Relaxed structures: CrS2

In CrS2, the spins of the Cr atoms were started parallel, alternating in sign from one plane of Cr to the next, or absent. The atoms, the lattice and the sizes of the moments relaxed in each state.

CrS2 (Fd-3m), spins ferromagnetic, unstable to distortion according to a learned potential, relaxed in PBEsol (VASP):
{"group": "Fd-3m", "origin": 2, "cell": {"a": 9.299}, "sites": [["Cr", "16c", 0, 0, 0], ["S", "32e", 0.0006, 0.0006, 0.2494]]}

CrS2 (started in Fd-3m), spins alternating (001) planes, relaxed in PBEsol (VASP):
{"group": "I4_1/amd", "origin": 2, "cell": {"a": 6.661, "c": 8.751}, "sites": [["Cr", "8d", 0, 0, 0.5], ["S", "16h", 0, 0.0089, 0.2365]]}

CrS2 (Fd-3m), no spin, relaxed in PBEsol (VASP):
{"group": "Fd-3m", "origin": 2, "cell": {"a": 8.917}, "sites": [["Cr", "16d", 0, 0, 0.5], ["S", "32e", 0.006, 0.006, 0.244]]}
